Relaxed structures: InAl2N3

In InAl2N3, a fraction x of the Al atoms was replaced by Ga. Every composition used one cell of 12 atoms with 4 of these sites, and the atoms and the lattice relaxed.

In2Al3GaN6 (Cm), relaxed in PBE (VASP):
{"group": "Cm", "cell": {"a": 12.162, "b": 3.271, "c": 7.766, "beta": 104.86}, "sites": [["Al", "2a", 0.05, 0, 0.6107], ["Al", "2a", 0.1046, 0, 0.2241], ["Al", "2a", 0.4509, 0, 0.8931], ["Ga", "2a", 0.3951, 0, 0.2756], ["In", "2a", 0.2207, 0.5, 0.9521], ["In", "2a", 0.2772, 0.5, 0.5518], ["N", "2a", 0.0846, 0.5, 0.0866], ["N", "2a", 0.1331, 0.5, 0.6702], ["N", "2a", 0.2574, 0, 0.3689], ["N", "2a", 0.3359, 0, 0.0165], ["N", "2a", 0.4413, 0.5, 0.7532], ["N", "2a", 0.4892, 0.5, 0.3572]]}

InAlGaN3 (Cm), relaxed in PBE (VASP):
{"group": "Cm", "cell": {"a": 12.219, "b": 3.289, "c": 7.824, "beta": 104.89}, "sites": [["Al", "2a", 0.393, 0, 0.2737], ["Al", "2a", 0.4491, 0, 0.8958], ["Ga", "2a", 0.0484, 0, 0.6098], ["Ga", "2a", 0.1047, 0, 0.2244], ["In", "2a", 0.2236, 0.5, 0.9523], ["In", "2a", 0.279, 0.5, 0.55], ["N", "2a", 0.0854, 0.5, 0.0787], ["N", "2a", 0.1387, 0.5, 0.6717], ["N", "2a", 0.2635, 0, 0.37], ["N", "2a", 0.3378, 0, 0.0248], ["N", "2a", 0.4379, 0.5, 0.7591], ["N", "2a", 0.4788, 0.5, 0.3496]]}

In2AlGa3N6 (Cm), relaxed in PBE (VASP):
{"group": "Cm", "cell": {"a": 12.271, "b": 3.308, "c": 7.885, "beta": 105.04}, "sites": [["Al", "2a", 0.1061, 0, 0.2244], ["Ga", "2a", 0.0504, 0, 0.6083], ["Ga", "2a", 0.394, 0, 0.2756], ["Ga", "2a", 0.4495, 0, 0.8958], ["In", "2a", 0.2201, 0.5, 0.9524], ["In", "2a", 0.277, 0.5, 0.5488], ["N", "2a", 0.0882, 0.5, 0.0914], ["N", "2a", 0.1389, 0.5, 0.6733], ["N", "2a", 0.2579, 0, 0.37], ["N", "2a", 0.3323, 0, 0.0214], ["N", "2a", 0.4378, 0.5, 0.7493], ["N", "2a", 0.4879, 0.5, 0.3493]]}

InGa2N3 (Cm), relaxed in PBE (VASP):
{"group": "Cm", "cell": {"a": 12.347, "b": 3.326, "c": 7.924, "beta": 105.04}, "sites": [["Ga", "2a", 0.05, 0, 0.6094], ["Ga", "2a", 0.1059, 0, 0.225], ["Ga", "2a", 0.3929, 0, 0.2755], ["Ga", "2a", 0.4491, 0, 0.8946], ["In", "2a", 0.2215, 0.5, 0.9502], ["In", "2a", 0.2775, 0.5, 0.5508], ["N", "2a", 0.0885, 0.5, 0.083], ["N", "2a", 0.1386, 0.5, 0.6721], ["N", "2a", 0.2611, 0, 0.3755], ["N", "2a", 0.3328, 0, 0.0216], ["N", "2a", 0.4378, 0.5, 0.75], ["N", "2a", 0.4842, 0.5, 0.3522]]}
